Relaxed structures: SrMgAuSi2

In SrMgAuSi2, a fraction x of the Si atoms was replaced by Ge. Every composition used one cell of 10 atoms with 4 of these sites, and the atoms and the lattice relaxed.

SrMgAuSi2 (F222), relaxed in r2SCAN (our DFT code):
{"group": "F222", "cell": {"a": 6.125, "b": 6.134, "c": 10.887}, "sites": [["Au", "4d", 0.25, 0.25, 0.75], ["Mg", "4c", 0.25, 0.25, 0.25], ["Si", "8g", 0, 0, 0.3914], ["Sr", "4a", 0, 0, 0]]}

SrMgAuSi2 (F222), relaxed in PBEsol (our DFT code):
{"group": "F222", "cell": {"a": 6.064, "b": 6.073, "c": 10.842}, "sites": [["Au", "4d", 0.25, 0.25, 0.75], ["Mg", "4c", 0.25, 0.25, 0.25], ["Si", "8g", 0, 0, 0.3914], ["Sr", "4a", 0, 0, 0]]}

SrMgAuSi2 (F222), relaxed in optPBE-vdW (VASP):
{"group": "F222", "cell": {"a": 6.173, "b": 6.179, "c": 11.011}, "sites": [["Au", "4d", 0.25, 0.25, 0.75], ["Mg", "4c", 0.25, 0.25, 0.25], ["Si", "8g", 0, 0, 0.3919], ["Sr", "4a", 0, 0, 0]]}

SrMgAuSi2 (F222), relaxed in r2SCAN+SOC (our DFT code):
{"group": "F222", "cell": {"a": 6.119, "b": 6.125, "c": 10.859}, "sites": [["Au", "4d", 0.25, 0.25, 0.75], ["Mg", "4c", 0.25, 0.25, 0.25], ["Si", "8g", 0, 0, 0.3911], ["Sr", "4a", 0, 0, 0]]}

SrMgAuSi2 (F222), relaxed in HSE06 (our DFT code):
{"group": "F222", "cell": {"a": 6.127, "b": 6.137, "c": 10.889}, "sites": [["Au", "4d", 0.25, 0.25, 0.75], ["Mg", "4c", 0.25, 0.25, 0.25], ["Si", "8g", 0, 0, 0.3919], ["Sr", "4a", 0, 0, 0]]}

SrMgAuSi2 (F222), relaxed in HSE12+SOC (our DFT code):
{"group": "F222", "cell": {"a": 6.117, "b": 6.122, "c": 10.846}, "sites": [["Au", "4d", 0.25, 0.25, 0.75], ["Mg", "4c", 0.25, 0.25, 0.25], ["Si", "8g", 0, 0, 0.3916], ["Sr", "4a", 0, 0, 0]]}

Sr2Mg2Au2Si3Ge (C2), relaxed in PBEsol (our DFT code):
{"group": "C2", "cell": {"a": 6.093, "b": 10.921, "c": 6.093, "beta": 90.62}, "sites": [["Au", "4c", 0.2406, 0.7465, 0.2605], ["Ge", "2a", 0, 0.3934, 0], ["Mg", "4c", 0.2466, 0.2502, 0.2515], ["Si", "2a", 0, 0.6141, 0], ["Si", "2b", 0, 0.108, 0.5], ["Si", "2b", 0, 0.8919, 0.5], ["Sr", "2a", 0, 0.9995, 0], ["Sr", "2b", 0, 0.4996, 0.5]]}

Sr2Mg2Au2Si3Ge (C2), relaxed in r2SCAN+SOC (our DFT code):
{"group": "C2", "cell": {"a": 6.145, "b": 10.937, "c": 6.148, "beta": 90.7}, "sites": [["Au", "4c", 0.2384, 0.7459, 0.2622], ["Ge", "2a", 0, 0.3932, 0], ["Mg", "4c", 0.2468, 0.2506, 0.2516], ["Si", "2a", 0, 0.6146, 0], ["Si", "2b", 0, 0.1086, 0.5], ["Si", "2b", 0, 0.8919, 0.5], ["Sr", "2a", 0, 0.9993, 0], ["Sr", "2b", 0, 0.4993, 0.5]]}

Sr2Mg2Au2Si3Ge (C2), relaxed in HSE12+SOC (our DFT code):
{"group": "C2", "cell": {"a": 6.145, "b": 10.92, "c": 6.147, "beta": 90.51}, "sites": [["Au", "4c", 0.24, 0.7465, 0.2606], ["Ge", "2a", 0, 0.3929, 0], ["Mg", "4c", 0.248, 0.2503, 0.2521], ["Si", "2a", 0, 0.6134, 0], ["Si", "2b", 0, 0.1081, 0.5], ["Si", "2b", 0, 0.8926, 0.5], ["Sr", "2a", 0, 0.9999, 0], ["Sr", "2b", 0, 0.4994, 0.5]]}

SrMgAuSiGe (C2221), relaxed in PBEsol (our DFT code):
{"group": "C222_1", "cell": {"a": 6.117, "b": 11.022, "c": 6.11}, "sites": [["Au", "4a", 0.2311, 0, 0], ["Ge", "4b", 0, 0.3563, 0.25], ["Mg", "4a", 0.2437, 0.5, 0], ["Si", "4b", 0, 0.1369, 0.25], ["Sr", "4b", 0, 0.2497, 0.75]]}

SrMgAuSiGe (C2221), relaxed in optPBE-vdW (VASP):
{"group": "C222_1", "cell": {"a": 6.23, "b": 11.222, "c": 6.217}, "sites": [["Au", "4a", 0.2271, 0, 0], ["Ge", "4b", 0, 0.3572, 0.25], ["Mg", "4a", 0.2465, 0.5, 0], ["Si", "4b", 0, 0.1384, 0.25], ["Sr", "4b", 0, 0.2505, 0.75]]}

SrMgAuSiGe (C2221), relaxed in r2SCAN+SOC (our DFT code):
{"group": "C222_1", "cell": {"a": 6.173, "b": 11.028, "c": 6.163}, "sites": [["Au", "4a", 0.227, 0, 0], ["Ge", "4b", 0, 0.3569, 0.25], ["Mg", "4a", 0.2445, 0.5, 0], ["Si", "4b", 0, 0.1368, 0.25], ["Sr", "4b", 0, 0.2499, 0.75]]}

SrMgAuSiGe (C2221), relaxed in HSE06 (our DFT code):
{"group": "C222_1", "cell": {"a": 6.189, "b": 11.047, "c": 6.179}, "sites": [["Au", "4a", 0.2292, 0, 0], ["Ge", "4b", 0, 0.3571, 0.25], ["Mg", "4a", 0.2466, 0.5, 0], ["Si", "4b", 0, 0.1383, 0.25], ["Sr", "4b", 0, 0.2504, 0.75]]}

SrMgAuSiGe (C2221), relaxed in HSE12+SOC (our DFT code):
{"group": "C222_1", "cell": {"a": 6.176, "b": 10.999, "c": 6.166}, "sites": [["Au", "4a", 0.2296, 0, 0], ["Ge", "4b", 0, 0.3572, 0.25], ["Mg", "4a", 0.2466, 0.5, 0], ["Si", "4b", 0, 0.138, 0.25], ["Sr", "4b", 0, 0.2504, 0.75]]}

Sr2Mg2Au2SiGe3 (C2), relaxed in PBEsol (our DFT code):
{"group": "C2", "cell": {"a": 6.131, "b": 11.118, "c": 6.136, "beta": 90.37}, "sites": [["Au", "4c", 0.2402, 0.7458, 0.2392], ["Ge", "2a", 0, 0.3944, 0], ["Ge", "2b", 0, 0.1121, 0.5], ["Ge", "2b", 0, 0.8886, 0.5], ["Mg", "4c", 0.2473, 0.2506, 0.2475], ["Si", "2a", 0, 0.6121, 0], ["Sr", "2a", 0, 0.9998, 0], ["Sr", "2b", 0, 0.5002, 0.5]]}

Sr2Mg2Au2SiGe3 (C2), relaxed in r2SCAN+SOC (our DFT code):
{"group": "C2", "cell": {"a": 6.182, "b": 11.132, "c": 6.188, "beta": 90.39}, "sites": [["Au", "4c", 0.2383, 0.7452, 0.2379], ["Ge", "2a", 0, 0.3941, 0], ["Ge", "2b", 0, 0.1131, 0.5], ["Ge", "2b", 0, 0.8885, 0.5], ["Mg", "4c", 0.2478, 0.251, 0.2471], ["Si", "2a", 0, 0.6124, 0], ["Sr", "2a", 0, 0.9997, 0], ["Sr", "2b", 0, 0.5, 0.5]]}

Sr2Mg2Au2SiGe3 (C2), relaxed in HSE12+SOC (our DFT code):
{"group": "C2", "cell": {"a": 6.19, "b": 11.095, "c": 6.196, "beta": 90.32}, "sites": [["Au", "4c", 0.2395, 0.7458, 0.239], ["Ge", "2a", 0, 0.3939, 0], ["Ge", "2b", 0, 0.1125, 0.5], ["Ge", "2b", 0, 0.889, 0.5], ["Mg", "4c", 0.2487, 0.2506, 0.2471], ["Si", "2a", 0, 0.6115, 0], ["Sr", "2a", 0, 0.0002, 0], ["Sr", "2b", 0, 0.5, 0.5]]}

SrMgAuGe2 (I-4m2), relaxed in r2SCAN (our DFT code):
{"group": "I-4m2", "cell": {"a": 4.388, "c": 11.266}, "sites": [["Au", "2c", 0, 0.5, 0.25], ["Ge", "4e", 0, 0, 0.3892], ["Mg", "2d", 0, 0.5, 0.75], ["Sr", "2a", 0, 0, 0]]}

SrMgAuGe2 (I-4m2), relaxed in PBEsol (our DFT code):
{"group": "I-4m2", "cell": {"a": 4.347, "c": 11.235}, "sites": [["Au", "2c", 0, 0.5, 0.25], ["Ge", "4e", 0, 0, 0.3893], ["Mg", "2d", 0, 0.5, 0.75], ["Sr", "2a", 0, 0, 0]]}

SrMgAuGe2 (started in I-4m2), relaxed in optPBE-vdW (VASP):
{"group": "F222", "cell": {"a": 6.245, "b": 6.249, "c": 11.512}, "sites": [["Au", "4c", 0.25, 0.25, 0.25], ["Ge", "8g", 0, 0, 0.3898], ["Mg", "4d", 0.25, 0.25, 0.75], ["Sr", "4a", 0, 0, 0]]}

SrMgAuGe2 (started in I-4m2), relaxed in r2SCAN+SOC (our DFT code):
{"group": "F222", "cell": {"a": 6.198, "b": 6.199, "c": 11.235}, "sites": [["Au", "4c", 0.25, 0.25, 0.25], ["Ge", "8g", 0, 0, 0.3887], ["Mg", "4d", 0.25, 0.25, 0.75], ["Sr", "4a", 0, 0, 0]]}

SrMgAuGe2 (started in I-4m2), relaxed in HSE06 (our DFT code):
{"group": "F222", "cell": {"a": 6.222, "b": 6.222, "c": 11.262}, "sites": [["Au", "4d", 0.25, 0.25, 0.75], ["Ge", "8g", 0, 0, 0.3894], ["Mg", "4c", 0.25, 0.25, 0.25], ["Sr", "4a", 0, 0, 0]]}

SrMgAuGe2 (started in I-4m2), relaxed in HSE12+SOC (our DFT code):
{"group": "F222", "cell": {"a": 6.209, "b": 6.212, "c": 11.204}, "sites": [["Au", "4c", 0.25, 0.25, 0.25], ["Ge", "8g", 0, 0, 0.3892], ["Mg", "4d", 0.25, 0.25, 0.75], ["Sr", "4a", 0, 0, 0]]}
